Relaxed structures: Sr2FeCuO4

In Sr2FeCuO4 at 4.5 GPa, every Sr atom was replaced by Ca or Ba. Each began in the structure of Sr2FeCuO4, and the atoms and the lattice relaxed at 4.5 GPa within its symmetry.

Sr2FeCuO4 (C2/m), at 4.5 GPa, spin-polarized, relaxed in r2SCAN:
{"group": "C2/m", "cell": {"a": 15.638, "b": 3.492, "c": 8.269, "beta": 90.75}, "sites": [["Cu", "4i", 0.0609, 0.5, 0.1202], ["Fe", "4i", 0.0619, 0.5, 0.6237], ["O", "4i", 0.0551, 0.5, 0.8412], ["O", "4i", 0.0568, 0.5, 0.4022], ["O", "4i", 0.1776, 0.5, 0.6246], ["O", "4i", 0.1799, 0.5, 0.1223], ["Sr", "4i", 0.165, 0, 0.8851], ["Sr", "4i", 0.167, 0, 0.3607]]}

Sr2FeCuO4 (C2/m), at 4.5 GPa, spin-polarized, relaxed in HISS:
{"group": "C2/m", "cell": {"a": 15.501, "b": 3.468, "c": 8.409, "beta": 91.02}, "sites": [["Cu", "4i", 0.0598, 0.5, 0.122], ["Fe", "4i", 0.0614, 0.5, 0.6215], ["O", "4i", 0.0565, 0.5, 0.8328], ["O", "4i", 0.0574, 0.5, 0.406], ["O", "4i", 0.1769, 0.5, 0.6231], ["O", "4i", 0.1798, 0.5, 0.1218], ["Sr", "4i", 0.1645, 0, 0.8885], ["Sr", "4i", 0.1684, 0, 0.3569]]}

Ca2FeCuO4 (C2/m), at 4.5 GPa, spin-polarized, relaxed in r2SCAN:
{"group": "C2/m", "cell": {"a": 15.781, "b": 3.236, "c": 7.659, "beta": 90.07}, "sites": [["Ca", "4i", 0.1719, 0, 0.6179], ["Ca", "4i", 0.173, 0, 0.1313], ["Cu", "4i", 0.0627, 0.5, 0.3754], ["Fe", "4i", 0.0634, 0.5, 0.8732], ["O", "4i", 0.0598, 0.5, 0.121], ["O", "4i", 0.061, 0.5, 0.6283], ["O", "4i", 0.1827, 0.5, 0.8765], ["O", "4i", 0.185, 0.5, 0.3736]]}

Ca2FeCuO4 (C2/m), at 4.5 GPa, spin-polarized, relaxed in PBEsol:
{"group": "C2/m", "cell": {"a": 15.377, "b": 3.169, "c": 7.818, "beta": 90.39}, "sites": [["Ca", "4i", 0.1699, 0, 0.3866], ["Ca", "4i", 0.1706, 0, 0.8625], ["Cu", "4i", 0.0621, 0.5, 0.6206], ["Fe", "4i", 0.0651, 0.5, 0.1249], ["O", "4i", 0.0568, 0.5, 0.8919], ["O", "4i", 0.0603, 0.5, 0.3548], ["O", "4i", 0.1824, 0.5, 0.1205], ["O", "4i", 0.1851, 0.5, 0.6265]]}

Ba2FeCuO4 (C2/m), at 4.5 GPa, spin-polarized, relaxed in r2SCAN:
{"group": "C2/m", "cell": {"a": 15.854, "b": 3.771, "c": 8.738, "beta": 91.07}, "sites": [["Ba", "4i", 0.1599, 0, 0.8849], ["Ba", "4i", 0.1647, 0, 0.3599], ["Cu", "4i", 0.0599, 0.5, 0.1259], ["Fe", "4i", 0.0601, 0.5, 0.6197], ["O", "4i", 0.0506, 0.5, 0.825], ["O", "4i", 0.0558, 0.5, 0.4102], ["O", "4i", 0.173, 0.5, 0.6246], ["O", "4i", 0.1753, 0.5, 0.1187]]}

Ba2FeCuO4 (C2/m), at 4.5 GPa, spin-polarized, relaxed in PBEsol:
{"group": "C2/m", "cell": {"a": 15.71, "b": 3.74, "c": 8.641, "beta": 91.31}, "sites": [["Ba", "4i", 0.1608, 0, 0.8827], ["Ba", "4i", 0.1631, 0, 0.3602], ["Cu", "4i", 0.0595, 0.5, 0.1217], ["Fe", "4i", 0.0612, 0.5, 0.6199], ["O", "4i", 0.051, 0.5, 0.826], ["O", "4i", 0.055, 0.5, 0.4098], ["O", "4i", 0.1744, 0.5, 0.6243], ["O", "4i", 0.1755, 0.5, 0.1178]]}

Ba2FeCuO4 (C2/m), at 4.5 GPa, spin-polarized, relaxed in HSE06:
{"group": "C2/m", "cell": {"a": 15.797, "b": 3.76, "c": 8.823, "beta": 91.09}, "sites": [["Ba", "4i", 0.1594, 0, 0.3869], ["Ba", "4i", 0.166, 0, 0.8583], ["Cu", "4i", 0.0602, 0.5, 0.6288], ["Fe", "4i", 0.0598, 0.5, 0.1187], ["O", "4i", 0.0515, 0.5, 0.3216], ["O", "4i", 0.0564, 0.5, 0.9118], ["O", "4i", 0.1729, 0.5, 0.1239], ["O", "4i", 0.1762, 0.5, 0.6193]]}

Ba2FeCuO4 (C2/m), at 4.5 GPa, spin-polarized, relaxed in HISS:
{"group": "C2/m", "cell": {"a": 15.831, "b": 3.729, "c": 8.798, "beta": 91.04}, "sites": [["Ba", "4i", 0.1597, 0, 0.3871], ["Ba", "4i", 0.167, 0, 0.8584], ["Cu", "4i", 0.0603, 0.5, 0.629], ["Fe", "4i", 0.0593, 0.5, 0.1189], ["O", "4i", 0.051, 0.5, 0.3215], ["O", "4i", 0.0563, 0.5, 0.912], ["O", "4i", 0.1719, 0.5, 0.124], ["O", "4i", 0.1761, 0.5, 0.6202]]}
